Relaxed structures: Cd3Hg2Zn2Te7

The amount of Sb in Cd3Hg2Zn2Te7 was varied, by putting it in place of one Te atom (site 3 of 7) in cells of 42 and 14 atoms. In each cell the atoms and the lattice relaxed.

Sb substituting for Te (site 3 of 7) in Cd3Hg2Zn2Te7 (R3m), 4.76% Sb, spin-polarized, relaxed in PBE (VASP):
42
Lattice="6.879 -3.9716 0.0038 -0.0003 -7.9437 0.0019 2.2819 -1.3175 -26.4053" pbc="T T T"
Cd 6.867 -9.259 -26.294
Cd 4.573 -5.288 -26.296
Cd 2.28 -1.318 -26.298
Te 4.573 -7.936 -25.268
Te 2.281 -3.965 -25.266
Te 6.866 -3.964 -25.268
Hg 6.868 -11.908 -22.406
Hg 4.575 -7.938 -22.408
Hg 2.284 -3.966 -22.407
Te 2.283 -6.614 -21.366
Te 6.868 -6.613 -21.369
Te 4.576 -2.642 -21.366
Zn 2.288 -6.617 -18.683
Zn 6.874 -6.617 -18.687
Zn 4.581 -2.645 -18.683
Te 6.873 -9.262 -17.91
Te 4.581 -5.293 -17.911
Te 2.285 -1.322 -17.914
Zn 6.867 -9.251 -15.214
Zn 4.584 -5.295 -15.214
Zn 2.272 -1.322 -15.218
Te 6.868 -11.897 -14.434
Te 4.565 -7.943 -14.436
Te 2.29 -3.97 -14.438
Cd 4.642 -7.911 -11.552
Cd 6.879 -4.036 -11.552
Cd 2.233 -3.937 -11.554
Te 2.29 -6.615 -10.551
Te 4.581 -2.648 -10.551
Sb 6.872 -6.616 -10.529
Cd 6.883 -6.622 -7.757
Cd 2.293 -6.62 -7.693
Cd 4.586 -2.648 -7.693
Te 4.593 -5.3 -6.653
Te 2.288 -1.327 -6.652
Te 6.879 -9.261 -6.649
Hg 2.307 -9.257 -3.817
Hg 6.877 -9.285 -3.815
Hg 4.569 -5.286 -3.82
Te 4.595 -7.936 -2.739
Te 2.281 -3.965 -2.741
Te 6.877 -3.983 -2.739

Sb substituting for Te (site 3 of 7) in Cd3Hg2Zn2Te7 (R3m), 14.3% Sb, spin-polarized, relaxed in PBE (VASP):
14
Lattice="-2.2751 3.9405 0 2.2751 3.9405 0 -2.2751 -1.3135 -26.7295" pbc="T T T"
Cd 0 2.627 -26.615
Te -2.275 3.941 -25.552
Hg -2.275 3.941 -22.7
Te -2.275 1.314 -21.626
Zn -2.275 1.314 -18.944
Te 0 2.627 -18.15
Zn 0 2.627 -15.456
Te -2.275 3.941 -14.647
Cd -2.275 3.941 -11.774
Sb 0 5.254 -10.615
Cd 0 5.254 -7.809
Te 0 2.627 -6.676
Hg 0 2.627 -3.858
Te -2.275 3.941 -2.731
